Relaxed structures: Sn3Ge

In Sn3Ge, every Sn atom was replaced by Ga or Pb. Each began in the structure of Sn3Ge, and the atoms and the lattice relaxed within its symmetry.

Pb3Ge (C2/m), held on the lattice of Sn3Ge, relaxed in PBEsol (GPAW):
{"group": "C2/m", "cell": {"a": 11.364, "b": 11.185, "c": 3.108, "beta": 90.1}, "sites": [["Ge", "4i", 0.1039, 0.5, 0.2514], ["Pb", "4i", 0.1419, 0, 0.251], ["Pb", "8j", 0.1254, 0.2654, 0.7503]]}
